Relaxed structures: Cd5Hg2SeTe6

One point defect at a time was put into Cd5Hg2SeTe6: Cd-on-Hg antisite; Cd interstitial. The perfect cell has 28 atoms. Its lattice was held, and the atoms relaxed.

A neutral Cd-on-Hg antisite in Cd5Hg2SeTe6 (Imm2), 28-atom cell, relaxed in r2SCAN:
28
Lattice="-4.6051 0 6.4855 -4.6051 0 -6.4855 2.3025 -16.0914 3.2428" pbc="T T T"
Se -4.605 -0.002 -4.857
Cd -2.303 -13.954 -3.22
Cd -2.303 -9.248 -3.21
Cd -2.303 -4.564 -3.209
Te -2.303 -11.59 -1.629
Te -2.303 -6.898 -1.616
Te -6.908 -2.204 -1.63
Te -2.303 -2.209 -1.631
Hg -4.605 -11.514 0.033
Hg 0 -11.514 0.033
Cd -4.6 -6.842 0.029
Cd -0.005 -6.841 0.029
Cd -4.604 -2.143 0.025
Cd -0.001 -2.142 0.025
Te -4.605 -13.887 1.612
Te 0 -13.886 1.612
Te -4.606 -9.184 1.635
Te 0.001 -9.184 1.635
Te -4.61 -4.503 1.62
Te 0.005 -4.503 1.62
Se -4.606 -0.002 1.629
Cd -6.908 0 3.063
Cd -2.303 0 3.059
Cd -2.303 -13.955 3.265
Cd -2.302 -9.251 3.272
Hg -2.303 -4.577 3.281
Te -2.302 -11.592 4.857
Te -2.303 -6.909 4.88

A neutral Cd-on-Hg antisite in Cd5Hg2SeTe6 (Imm2), 28-atom cell, relaxed in PBE:
28
Lattice="-4.6523 0 6.55 -4.6523 0 -6.55 2.3262 -16.2623 3.275" pbc="T T T"
Se -4.652 -0.002 -4.903
Cd -2.326 -14.101 -3.25
Cd -2.326 -9.336 -3.247
Cd -2.326 -4.613 -3.243
Te -2.326 -11.706 -1.652
Te -2.326 -6.967 -1.63
Te -6.979 -2.23 -1.641
Te -2.326 -2.239 -1.642
Hg -4.652 -11.639 0.026
Hg 0 -11.64 0.026
Cd -4.649 -6.919 0.026
Cd -0.003 -6.919 0.026
Cd -4.652 -2.168 0.029
Cd -0.001 -2.167 0.029
Te -4.652 -14.031 1.632
Te 0 -14.032 1.631
Te 0.001 -9.283 1.65
Te -4.661 -4.556 1.634
Te 0.009 -4.556 1.634
Se -4.653 -0.003 1.647
Te -4.653 -9.282 1.65
Cd -6.979 -0.003 3.109
Cd -2.326 0 3.105
Cd -2.326 -14.103 3.3
Cd -2.326 -9.341 3.3
Hg -2.326 -4.622 3.306
Te -2.326 -11.709 4.899
Te -2.326 -6.98 4.928

A neutral Cd interstitial in Cd5Hg2SeTe6 (Imm2), 28-atom cell, relaxed in r2SCAN:
29
Lattice="-4.6051 0 6.4855 -4.6051 0 -6.4855 2.3025 -16.0914 3.2428" pbc="T T T"
Se -4.837 -0.008 -4.645
Cd -2.37 -14.063 -3.159
Hg -6.605 -3.306 -2.126
Te -2.334 -7.029 -1.752
Te -2.353 -11.635 -1.655
Te -2.352 -2.31 -1.74
Te -6.941 -0.994 -0.569
Cd -4.701 -6.867 -0.238
Hg -4.644 -11.293 -0.062
Cd -0.224 -2.13 0.125
Cd -4.622 -15.686 0.163
Cd -4.412 -2.088 0.195
Te 0.177 -4.727 1.218
Te -4.665 -4.613 1.42
Te 0.013 -9.331 1.462
Te -0.023 -14.034 1.592
Te -4.629 -9.055 1.567
Te -4.629 -13.441 1.818
Se -4.439 -0.006 1.885
Cd -2.199 -5.28 2.611
Cd -6.95 -0.069 2.938
Cd -2.299 -9.66 3.035
Cd -6.937 -9.389 3.142
Hg -6.947 -4.708 3.174
Cd -2.291 -14.153 3.293
Te -2.265 -7.3 4.557
Te -2.29 -11.775 4.833
Cd -4.526 -7.104 6.179
Hg -4.622 -11.707 6.439

A neutral Cd interstitial in Cd5Hg2SeTe6 (Imm2), 28-atom cell, relaxed in PBE:
29
Lattice="-4.6523 0 6.55 -4.6523 0 -6.55 2.3262 -16.2623 3.275" pbc="T T T"
Se -4.852 -0.008 -4.712
Cd -2.389 -14.197 -3.19
Hg -6.73 -3.315 -2.16
Te -2.347 -7.104 -1.766
Te -2.364 -11.75 -1.683
Te -2.369 -2.338 -1.734
Te -7.009 -0.984 -0.586
Cd -4.738 -6.982 -0.242
Hg -4.675 -11.478 -0.049
Cd -4.667 -15.894 0.114
Cd -0.199 -2.169 0.12
Cd -4.481 -2.129 0.186
Te 0.159 -4.78 1.264
Te -4.727 -4.687 1.411
Te 0.013 -9.421 1.491
Te -0.019 -14.153 1.619
Te -4.671 -9.188 1.572
Te -4.672 -13.648 1.816
Se -4.509 -0.007 1.877
Cd -2.253 -5.321 2.636
Cd -7.018 -0.058 3.025
Cd -2.321 -9.718 3.084
Cd -6.999 -9.475 3.169
Hg -7.005 -4.752 3.211
Cd -2.308 -14.274 3.333
Te -2.301 -7.345 4.613
Te -2.313 -11.876 4.873
Cd -4.577 -7.17 6.265
Hg -4.664 -11.809 6.498
